Relaxed structures: WMo3S3Se5

In WMo3S3Se5, one Se atom in 10 (site 4 of 5) was replaced by N, Sb or Te. All runs used one cell of 24 atoms, in which the atoms and the lattice relaxed.

N substituting for Se (site 4 of 5) in WMo3S3Se5 (Pm), 1 in 10, relaxed in r2SCAN+D3(BJ):
24
Lattice="-5.5861 3.2284 0.023 5.5861 3.2284 -0.023 0.0533 3.2284 -12.7776" pbc="T T T"
Se -1.879 6.458 -11.282
Se 3.707 6.456 -11.305
S 0.925 4.843 -11.129
S 0.924 8.071 -11.137
W -0.91 4.843 -9.606
Mo -3.749 6.455 -9.585
Mo 1.837 6.459 -9.608
W -0.908 8.071 -9.611
Se -1.858 3.223 -7.928
Se -4.653 4.843 -7.873
Se 0.94 4.843 -7.901
Se -1.858 6.462 -7.928
Se -0.893 4.843 -4.927
S 1.914 3.219 -4.816
S 1.914 6.467 -4.816
N -0.879 1.614 -4.193
Mo 0.898 1.614 -3.271
Mo -1.778 3.125 -3.257
Mo 3.808 3.332 -3.28
Mo 1.02 4.843 -3.293
S 1.925 3.218 -1.77
S -3.661 3.238 -1.748
Se -0.876 4.843 -1.628
Se -0.858 1.614 -1.414

N substituting for Se (site 4 of 5) in WMo3S3Se5 (Pm), 1 in 10, relaxed in rVV10:
24
Lattice="-5.6722 3.2791 0.0321 5.6722 3.2791 -0.0321 0.0747 3.2791 -12.8754" pbc="T T T"
Se -1.901 6.56 -11.389
Se 3.771 6.557 -11.421
S 0.949 4.919 -11.227
S 0.948 8.198 -11.236
W -0.912 4.919 -9.681
Mo -3.797 6.556 -9.656
Mo 1.875 6.561 -9.688
W -0.909 8.198 -9.687
Se -1.873 3.273 -7.969
Se -1.873 6.564 -7.969
Se -4.71 4.919 -7.906
Se 0.97 4.919 -7.945
Se -0.9 4.919 -4.982
S 1.95 3.269 -4.868
S 1.95 6.568 -4.868
N -0.885 1.64 -4.219
Mo 0.922 1.64 -3.299
Mo -1.797 3.172 -3.281
Mo 3.875 3.386 -3.313
Mo 1.048 4.919 -3.322
S 1.966 3.269 -1.778
S -3.706 3.289 -1.746
Se -0.877 4.919 -1.622
Se -0.857 1.64 -1.399

Sb substituting for Se (site 4 of 5) in WMo3S3Se5 (Pm), 1 in 10, spin-polarized, relaxed in r2SCAN+D3(BJ):
24
Lattice="-5.6538 3.264 0.0236 5.6538 3.264 -0.0236 0.0553 3.264 -12.8667" pbc="T T T"
Se -1.869 6.53 -11.376
Se 3.784 6.526 -11.399
S 0.96 4.896 -11.233
S 0.957 8.16 -11.229
W -0.888 4.896 -9.717
Mo -3.77 6.529 -9.698
Mo 1.883 6.527 -9.722
W -0.89 8.16 -9.708
Se -1.858 3.268 -8.053
Se -1.858 6.524 -8.053
Se -4.671 4.896 -7.997
Se 0.978 4.896 -8.016
Sb 4.745 4.896 -5.12
Se -0.912 4.896 -4.805
S 1.908 3.264 -4.695
S 1.908 6.529 -4.695
Mo 1.021 1.632 -3.153
Mo 3.75 3.262 -3.161
Mo 1.02 4.896 -3.173
Mo -1.904 3.266 -3.137
S -3.747 3.251 -1.606
S 1.906 3.277 -1.63
Se -0.901 1.632 -1.521
Se -0.889 4.896 -1.503

Sb substituting for Se (site 4 of 5) in WMo3S3Se5 (Pm), 1 in 10, spin-polarized, relaxed in rVV10:
24
Lattice="-5.7462 3.3161 0.0303 5.7462 3.3161 -0.0303 0.0709 3.3161 -12.983" pbc="T T T"
Se -1.899 6.634 -11.498
Se 3.847 6.63 -11.529
S 0.979 4.974 -11.347
S 0.977 8.29 -11.344
W -0.895 4.974 -9.809
Mo -3.829 6.634 -9.786
Mo 1.917 6.631 -9.816
W -0.898 8.29 -9.8
Se -1.883 3.32 -8.112
Se 1.001 4.974 -8.073
Se -1.883 6.628 -8.112
Se -4.739 4.974 -8.049
Sb 4.833 4.974 -5.182
Se -0.918 4.974 -4.861
S 1.947 3.315 -4.745
S 1.947 6.633 -4.745
Mo 1.054 1.658 -3.18
Mo -1.929 3.318 -3.159
Mo 3.817 3.314 -3.189
Mo 1.047 4.974 -3.204
S -3.798 3.301 -1.606
S 1.948 3.332 -1.636
Se -0.902 1.658 -1.517
Se -0.891 4.974 -1.498

Te substituting for Se (site 4 of 5) in WMo3S3Se5 (Pm), 1 in 10, relaxed in r2SCAN+D3(BJ):
24
Lattice="-5.6478 3.2647 0.0219 5.6478 3.2647 -0.0219 0.0507 3.2647 -12.9764" pbc="T T T"
Se -1.869 6.531 -11.468
Se 3.779 6.528 -11.49
S 0.957 4.897 -11.327
S 0.955 8.162 -11.323
W -0.889 4.897 -9.807
Mo -3.769 6.531 -9.79
Mo 1.879 6.528 -9.812
W -0.892 8.162 -9.8
Se -1.86 3.271 -8.144
Se -4.666 4.897 -8.09
Se 0.975 4.897 -8.106
Se -1.86 6.524 -8.144
Te 4.73 4.897 -5.076
Se -0.917 4.897 -4.839
S 1.903 3.264 -4.723
S 1.903 6.53 -4.723
Mo 1.025 1.632 -3.181
Mo 3.746 3.248 -3.189
Mo -1.901 3.281 -3.167
Mo 1.006 4.897 -3.189
S -3.741 3.258 -1.625
S 1.907 3.272 -1.647
Se -0.901 1.632 -1.544
Se -0.893 4.897 -1.513

Te substituting for Se (site 4 of 5) in WMo3S3Se5 (Pm), 1 in 10, relaxed in rVV10:
24
Lattice="-5.7362 3.3164 0.0277 5.7362 3.3164 -0.0277 0.0645 3.3164 -13.084" pbc="T T T"
Se -1.895 6.634 -11.583
Se 3.841 6.631 -11.611
S 0.976 4.975 -11.434
S 0.974 8.291 -11.429
W -0.895 4.975 -9.891
Mo -3.824 6.635 -9.871
Mo 1.912 6.631 -9.899
W -0.898 8.291 -9.884
Se -1.883 3.323 -8.195
Se 0.999 4.975 -8.155
Se -1.883 6.626 -8.195
Se -4.729 4.975 -8.135
Te 4.81 4.975 -5.139
Se -0.925 4.975 -4.894
S 1.939 3.316 -4.773
S 1.939 6.634 -4.773
Mo 1.051 1.658 -3.208
Mo -1.926 3.333 -3.19
Mo 3.81 3.3 -3.217
Mo 1.032 4.975 -3.216
S 1.945 3.323 -1.651
S -3.791 3.309 -1.623
Se -0.905 1.658 -1.537
Se -0.897 4.975 -1.506
